Relaxed structures: Al3GaO6

One point defect at a time was put into Al3GaO6: O vacancy (site 2 of 6); O vacancy (site 5 of 6). The perfect cell has 40 atoms. Its lattice was held, and the atoms relaxed.

Al3GaO6 (Cm), relaxed in r2SCAN+D3(BJ)-ATM:
{"group": "Cm", "cell": {"a": 11.917, "b": 2.941, "c": 5.656, "beta": 103.78}, "sites": [["Al", "2a", 0.0925, 0, 0.7971], ["Al", "2a", 0.1571, 0.5, 0.3144], ["Al", "2a", 0.412, 0.5, 0.2074], ["Ga", "2a", 0.3427, 0, 0.6837], ["O", "2a", 0.0096, 0.5, 0.7457], ["O", "2a", 0.1589, 0, 0.109], ["O", "2a", 0.1699, 0, 0.5612], ["O", "2a", 0.3247, 0.5, 0.4248], ["O", "2a", 0.3376, 0.5, 0.8999], ["O", "2a", 0.495, 0, 0.2569]]}

A neutral O vacancy (site 2 of 6) in Al3GaO6 (Cm), 40-atom cell, relaxed in r2SCAN:
39
Lattice="-4.6259 1.4736 -5.4986 5.9751 4.4208 -0.0025 1.3492 -5.8944 -5.5011" pbc="T T T"
Al 1.371 -0.03 -9.854
O 2.278 -1.523 -9.585
Al -1.826 -2.947 -9.274
O 0.021 -2.942 -8.66
O 0.016 0.007 -8.674
O -2.016 -1.468 -7.915
O 3.959 -0.006 -7.913
Ga -0.118 -4.421 -7.247
Ga -0.105 -1.476 -7.246
Ga -0.099 1.467 -7.23
O 1.809 -1.472 -6.902
O -4.154 0.003 -6.895
O 1.805 1.472 -6.9
Al 2.718 -2.949 -6.628
Al 2.717 0 -6.62
Al 2.72 2.944 -6.621
O -0.45 -0.006 -6.054
O -0.43 2.949 -6.056
O -0.444 -2.947 -6.048
O 5.52 -1.472 -6.049
O 3.066 -2.942 -4.908
O 3.062 0.029 -4.896
O -2.895 1.47 -4.901
O 3.055 2.918 -4.896
Al 0.053 -2.919 -4.363
Al 0.053 0.136 -4.346
Al 0.063 2.809 -4.345
O 0.935 -1.416 -4.085
O 6.914 -0.007 -4.093
Al 2.783 -1.468 -3.773
Al 2.784 4.414 -3.771
Al 2.9 1.476 -3.745
O -1.335 -0.015 -3.157
O 4.689 1.477 -3.168
O 2.619 0.029 -2.424
O 2.614 2.917 -2.423
Ga 4.54 2.956 -1.729
O 0.459 1.471 -1.446
Al 1.378 0.005 -1.121

A neutral O vacancy (site 2 of 6) in Al3GaO6 (Cm), 40-atom cell, relaxed in PBE:
39
Lattice="-4.6884 1.4912 -5.561 6.0476 4.4735 0.0045 1.3591 -5.9647 -5.5565" pbc="T T T"
Al 1.382 -0.03 -9.953
O 2.29 -1.542 -9.679
Al -1.863 -2.982 -9.374
O 0.006 -2.978 -8.757
O 0.002 0.007 -8.773
O -2.053 -1.485 -7.999
O 3.995 -0.006 -7.989
Ga -0.127 -4.474 -7.322
Ga -0.113 -1.494 -7.32
Ga -0.105 1.483 -7.302
O 1.831 -1.49 -6.97
O -4.204 0.003 -6.97
O 1.826 1.489 -6.967
Al 2.739 -2.985 -6.694
Al 2.738 0 -6.683
Al 2.741 2.979 -6.685
O -0.449 -2.983 -6.107
O 5.585 -1.489 -6.101
O -0.454 -0.005 -6.113
O -0.434 2.984 -6.117
O 3.085 -2.978 -4.956
O -2.948 1.487 -4.955
O 3.081 0.032 -4.941
O 3.074 2.951 -4.941
Al 0.059 -2.953 -4.408
Al 0.057 0.143 -4.388
Al 0.065 2.84 -4.389
O 0.939 -1.431 -4.123
O 6.99 -0.007 -4.125
Al 2.808 -1.485 -3.811
Al 2.939 1.493 -3.779
Al 2.807 4.467 -3.809
O -1.359 -0.014 -3.199
O 4.743 1.494 -3.205
O 2.647 0.031 -2.446
O 2.64 2.951 -2.446
Ga 4.597 2.993 -1.739
O 0.471 1.488 -1.47
Al 1.39 0.006 -1.131

A neutral O vacancy (site 2 of 6) in Al3GaO6 (Cm), 40-atom cell, relaxed in r2SCAN+D3(BJ)-ATM:
39
Lattice="-4.6135 1.4706 -5.4913 5.9585 4.4118 -0.002 1.345 -5.8824 -5.4933" pbc="T T T"
Al 1.365 -0.03 -9.841
O 2.273 -1.519 -9.572
Al -1.819 -2.941 -9.261
O 0.017 0.007 -8.659
O 0.023 -2.937 -8.647
O -2.011 -1.465 -7.907
O 3.947 -0.005 -7.905
Ga -0.119 -4.412 -7.236
Ga -0.106 -1.473 -7.234
Ga -0.1 1.465 -7.22
O 1.803 -1.47 -6.891
O -4.145 0.003 -6.885
O 1.799 1.469 -6.89
Al 2.712 -2.943 -6.616
Al 2.712 0 -6.61
Al 2.715 2.938 -6.611
O -0.453 -2.941 -6.039
O 5.496 -1.469 -6.04
O -0.455 -0.004 -6.044
O -0.436 2.943 -6.045
O 3.064 -2.936 -4.901
O 3.057 0.028 -4.889
O -2.881 1.467 -4.895
O 3.051 2.912 -4.889
Al 0.049 -2.913 -4.357
Al 0.056 0.138 -4.339
Al 0.066 2.803 -4.339
O 0.933 -1.414 -4.081
O 6.895 -0.006 -4.089
Al 2.777 -1.465 -3.768
Al 2.779 4.406 -3.767
Al 2.885 1.472 -3.74
O -1.328 -0.014 -3.152
O 4.674 1.473 -3.161
O 2.609 0.029 -2.423
O 2.605 2.912 -2.422
Ga 4.525 2.949 -1.727
O 0.457 1.468 -1.441
Al 1.376 0.005 -1.118

A neutral O vacancy (site 5 of 6) in Al3GaO6 (Cm), 40-atom cell, relaxed in r2SCAN:
39
Lattice="-4.6259 1.4736 -5.4986 5.9751 4.4208 -0.0025 1.3492 -5.8944 -5.5011" pbc="T T T"
Al 1.355 0.001 -9.876
O 2.288 -1.468 -9.602
Al -1.84 -2.919 -9.265
O 0.019 -2.96 -8.694
O 0.03 -0.004 -8.67
O 3.967 0.002 -7.969
O -2.004 -1.476 -7.908
Ga -0.078 -4.427 -7.259
Ga -0.099 -1.471 -7.244
Ga -0.108 1.473 -7.247
O 1.816 -1.481 -6.916
O -4.161 0.026 -6.885
O 1.812 1.476 -6.915
Al 2.728 -2.961 -6.615
Al 2.73 0 -6.631
Al 2.716 2.96 -6.617
O -0.45 -2.954 -6.071
O 5.505 -1.467 -6.069
O -0.44 2.952 -6.059
O -0.431 -0.003 -6.049
O 3.089 -2.93 -4.896
O 3.085 -0.001 -4.905
O 3.088 2.93 -4.9
Al 0.01 -2.947 -4.374
Al 0.031 0.001 -4.353
Al 0.021 2.945 -4.37
O 0.935 -1.481 -4.085
O 6.913 -0.003 -4.106
O 0.941 1.478 -4.08
Al 2.789 -1.459 -3.754
Al 2.793 1.46 -3.754
Al 2.788 4.392 -3.768
O -1.335 0.016 -3.193
O 4.657 1.476 -3.174
O 2.622 -0.003 -2.389
O 2.626 2.95 -2.413
Ga 4.541 2.952 -1.748
O 0.469 1.452 -1.386
Al 1.437 0.001 -0.933

A neutral O vacancy (site 5 of 6) in Al3GaO6 (Cm), 40-atom cell, relaxed in PBE:
39
Lattice="-4.6884 1.4912 -5.561 6.0476 4.4735 0.0045 1.3591 -5.9647 -5.5565" pbc="T T T"
Al 1.368 0 -9.977
O 2.303 -1.487 -9.7
Al -1.876 -2.947 -9.359
O 0.005 -2.997 -8.794
O 0.019 -0.005 -8.769
O -2.041 -1.493 -7.992
O 4.002 0.002 -8.05
Ga -0.082 -4.48 -7.333
Ga -0.105 -1.487 -7.317
Ga -0.117 1.491 -7.323
O 1.838 -1.499 -6.985
O -4.211 0.027 -6.956
O 1.833 1.495 -6.983
Al 2.751 -2.998 -6.677
Al 2.751 0.001 -6.697
Al 2.74 2.997 -6.679
O -0.456 -2.989 -6.132
O 5.568 -1.485 -6.123
O -0.444 -0.002 -6.11
O -0.454 2.986 -6.12
O 3.108 0 -4.954
O 3.111 -2.963 -4.941
O 3.111 2.963 -4.945
Al 0.013 -2.982 -4.419
Al 0.029 0.002 -4.399
Al 0.02 2.979 -4.416
O 0.937 -1.496 -4.125
O 6.991 -0.004 -4.141
O 0.943 1.495 -4.12
Al 2.815 -1.474 -3.794
Al 2.82 1.475 -3.793
Al 2.813 4.435 -3.797
O -1.359 0.017 -3.236
O 4.708 1.493 -3.21
O 2.651 -0.003 -2.417
O 2.652 2.984 -2.435
Ga 4.599 2.986 -1.757
O 0.482 1.468 -1.397
Al 1.457 0.001 -0.937

A neutral O vacancy (site 5 of 6) in Al3GaO6 (Cm), 40-atom cell, relaxed in r2SCAN+D3(BJ)-ATM:
39
Lattice="-4.6135 1.4706 -5.4913 5.9585 4.4118 -0.002 1.345 -5.8824 -5.4933" pbc="T T T"
Al 1.348 0.001 -9.863
O 2.282 -1.464 -9.59
Al -1.834 -2.917 -9.256
O 0.02 -2.955 -8.68
O 0.03 -0.004 -8.655
O 3.955 0.002 -7.959
O -2.001 -1.473 -7.9
Ga -0.078 -4.418 -7.249
Ga -0.1 -1.468 -7.234
Ga -0.109 1.47 -7.236
O 1.81 -1.478 -6.905
O -4.15 0.027 -6.873
O 1.806 1.472 -6.903
Al 2.723 -2.955 -6.606
Al 2.725 0 -6.62
Al 2.71 2.954 -6.608
O -0.456 -2.949 -6.062
O 5.481 -1.464 -6.06
O -0.447 2.946 -6.05
O -0.438 -0.003 -6.039
O 3.086 -2.924 -4.89
O 3.081 -0.001 -4.897
O 3.085 2.924 -4.894
Al 0.008 -2.941 -4.369
Al 0.02 2.94 -4.365
Al 0.03 0.001 -4.348
O 0.933 -1.478 -4.08
O 6.894 -0.003 -4.101
O 0.94 1.475 -4.076
Al 2.782 4.387 -3.766
Al 2.781 -1.457 -3.748
Al 2.787 1.458 -3.748
O -1.33 0.016 -3.187
O 4.645 1.472 -3.167
O 2.613 -0.003 -2.386
O 2.618 2.944 -2.413
Ga 4.528 2.947 -1.745
O 0.468 1.449 -1.382
Al 1.437 0.001 -0.928
